Relaxed structures: LaPdPb

Films of LaPdPb with (10-10) faces were cut to different thicknesses. Each has the bulk's composition, and bare surfaces. The in-plane lattice was held at the bulk's, and all atoms relaxed.

LaPdPb (P-62m), relaxed in r2SCAN:
{"group": "P-62m", "cell": {"a": 7.856, "c": 4.219}, "sites": [["La", "3f", 0, 0.4107, 0], ["Pb", "3g", 0, 0.7465, 0.5], ["Pd", "1a", 0, 0, 0], ["Pd", "2d", "1/3", "2/3", 0.5]]}

LaPdPb (P-62m), relaxed in PBEsol:
{"group": "P-62m", "cell": {"a": 7.752, "c": 4.179}, "sites": [["La", "3g", 0, 0.4122, 0.5], ["Pb", "3f", 0, 0.7465, 0], ["Pd", "1b", 0, 0, 0.5], ["Pd", "2c", "1/3", "2/3", 0]]}

LaPdPb (P-62m), relaxed in r2SCAN+rVV10:
{"group": "P-62m", "cell": {"a": 7.808, "c": 4.198}, "sites": [["La", "3f", 0, 0.4112, 0], ["Pb", "3g", 0, 0.7465, 0.5], ["Pd", "1a", 0, 0, 0], ["Pd", "2d", "1/3", "2/3", 0.5]]}

The (10-10) surface of LaPdPb (P-62m), 6.7 Å film, relaxed in r2SCAN:
9
Lattice="4.2196 0 0 0 7.8543 0 0 0 18.5392" pbc="T T F"
La 0 2.266 6.672
Pb 2.11 4.937 7.23
Pd 2.11 0.022 7.281
Pb 2.11 2.065 9.27
Pd 0 3.989 9.27
La 0 6.986 9.27
Pd 2.11 0.022 11.259
Pb 2.11 4.937 11.309
La 0 2.266 11.867

The (10-10) surface of LaPdPb (P-62m), 6.7 Å film, relaxed in PBEsol:
9
Lattice="4.1791 0 0 0 7.7518 0 0 0 18.5392" pbc="T T F"
La 0 2.198 6.689
Pd 2.089 0.023 7.295
Pb 2.09 4.863 7.251
Pb 2.09 2.056 9.27
Pd 0 3.962 9.27
La 0 6.944 9.27
Pd 2.089 0.023 11.244
Pb 2.09 4.863 11.288
La 0 2.198 11.85

The (10-10) surface of LaPdPb (P-62m), 6.7 Å film, relaxed in r2SCAN+rVV10:
9
Lattice="4.1982 0 0 0 7.8079 0 0 0 18.5392" pbc="T T F"
La 0 2.246 6.665
Pb 2.099 4.907 7.238
Pd 2.099 0.022 7.284
Pb 2.099 2.055 9.27
Pd 0 3.966 9.27
La 0 6.956 9.27
Pd 2.099 0.022 11.255
Pb 2.099 4.907 11.301
La 0 2.246 11.874

The (10-10) surface of LaPdPb (P-62m), 13.4 Å film, relaxed in r2SCAN:
18
Lattice="4.2196 0 0 0 7.8543 0 0 0 25.2541" pbc="T T F"
La 0 2.265 6.676
Pd 2.11 0.037 7.198
Pb 2.11 4.919 7.274
Pd 0 3.961 9.242
La 0 7.088 9.164
Pb 2.11 1.981 9.311
Pb 2.11 4.935 10.939
Pd 2.11 7.853 11.489
La 0 2.306 12.049
La 0 6.233 13.205
Pd 2.11 3.926 13.765
Pb 2.11 1.008 14.316
Pb 2.11 5.908 15.943
Pd 0 0.034 16.012
La 0 3.161 16.091
Pb 2.11 0.992 17.98
Pd 2.11 3.964 18.056
La 0 6.192 18.578

The (10-10) surface of LaPdPb (P-62m), 13.4 Å film, relaxed in PBEsol:
18
Lattice="4.1791 0 0 0 7.7518 0 0 0 25.2541" pbc="T T F"
La 0 2.199 6.735
Pd 2.09 0.038 7.266
Pb 2.09 4.849 7.34
La 0 7.02 9.219
Pd 0 3.912 9.282
Pb 2.09 1.961 9.359
Pb 2.09 4.875 10.956
Pd 2.09 0.001 11.509
La 0 2.276 12.066
La 0 6.152 13.188
Pd 2.09 3.877 13.745
Pb 2.09 0.999 14.299
Pb 2.09 5.837 15.895
Pd 0 0.036 15.972
La 0 3.144 16.035
Pb 2.09 0.973 17.914
Pd 2.09 3.914 17.988
La 0 6.075 18.519

The (10-10) surface of LaPdPb (P-62m), 13.4 Å film, relaxed in r2SCAN+rVV10:
18
Lattice="4.1982 0 0 0 7.8079 0 0 0 25.2541" pbc="T T F"
La 0 2.244 6.687
Pd 2.099 0.033 7.221
Pb 2.099 4.888 7.302
La 0 7.053 9.186
Pb 2.099 1.971 9.326
Pd 0 3.936 9.263
Pb 2.099 4.907 10.95
Pd 2.099 0 11.494
La 0 2.294 12.053
La 0 6.198 13.201
Pd 2.099 3.904 13.76
Pb 2.099 1.003 14.304
Pb 2.099 5.875 15.928
Pd 0 0.032 15.991
La 0 3.15 16.068
Pb 2.099 0.984 17.952
Pd 2.099 3.937 18.033
La 0 6.148 18.567

The (10-10) surface of LaPdPb (P-62m), 20.1 Å film, relaxed in r2SCAN:
27
Lattice="4.2196 0 0 0 7.8543 0 0 0 31.969" pbc="T T F"
La 0 2.26 6.631
Pd 2.11 0.023 7.152
Pb 2.11 4.908 7.237
La 0 7.079 9.115
Pd 0 3.955 9.207
Pb 2.11 1.979 9.264
Pb 2.11 4.936 10.906
Pd 2.11 7.853 11.45
La 0 2.315 11.991
La 0 6.241 13.176
Pd 2.11 3.936 13.72
Pb 2.11 1.002 14.268
Pd 0 0.014 15.985
La 0 3.246 15.985
Pb 2.11 5.873 15.985
Pb 2.11 1.002 17.701
Pd 2.11 3.936 18.249
La 0 6.241 18.793
La 0 2.315 19.978
Pd 2.11 7.853 20.519
Pb 2.11 4.936 21.063
Pb 2.11 1.979 22.705
Pd 0 3.955 22.763
La 0 7.079 22.854
Pb 2.11 4.908 24.732
Pd 2.11 0.023 24.817
La 0 2.26 25.338

The (10-10) surface of LaPdPb (P-62m), 20.1 Å film, relaxed in PBEsol:
27
Lattice="4.1791 0 0 0 7.7518 0 0 0 31.969" pbc="T T F"
La 0 2.193 6.734
Pd 2.09 0.025 7.264
Pb 2.09 4.837 7.349
La 0 7.01 9.215
Pd 0 3.905 9.292
Pb 2.09 1.957 9.356
Pb 2.09 4.874 10.967
Pd 2.09 0.001 11.516
La 0 2.286 12.053
La 0 6.154 13.203
Pd 2.09 3.887 13.75
Pb 2.09 0.992 14.289
Pd 0 0.015 15.985
La 0 3.216 15.985
Pb 2.09 5.8 15.985
Pb 2.09 0.992 17.68
Pd 2.09 3.887 18.219
La 0 6.154 18.766
La 0 2.286 19.916
Pd 2.09 0.001 20.453
Pb 2.09 4.874 21.002
Pb 2.09 1.957 22.613
Pd 0 3.905 22.677
La 0 7.01 22.754
Pb 2.09 4.837 24.62
Pd 2.09 0.025 24.705
La 0 2.193 25.235

The (10-10) surface of LaPdPb (P-62m), 20.1 Å film, relaxed in r2SCAN+rVV10:
27
Lattice="4.1982 0 0 0 7.8079 0 0 0 31.969" pbc="T T F"
La 0 2.238 6.662
Pd 2.099 0.02 7.196
Pb 2.099 4.878 7.286
Pd 0 3.93 9.248
La 0 7.045 9.158
Pb 2.099 1.968 9.3
Pb 2.099 4.906 10.936
Pd 2.099 0 11.476
La 0 2.302 12.016
La 0 6.203 13.19
Pd 2.099 3.913 13.734
Pb 2.099 0.997 14.277
Pd 0 0.015 15.985
La 0 3.23 15.985
Pb 2.099 5.84 15.985
Pb 2.099 0.997 17.692
Pd 2.099 3.913 18.235
La 0 6.203 18.779
La 0 2.302 19.953
Pd 2.099 0 20.493
Pb 2.099 4.906 21.033
Pb 2.099 1.968 22.669
Pd 0 3.93 22.721
La 0 7.045 22.811
Pb 2.099 4.878 24.683
Pd 2.099 0.02 24.773
La 0 2.238 25.307
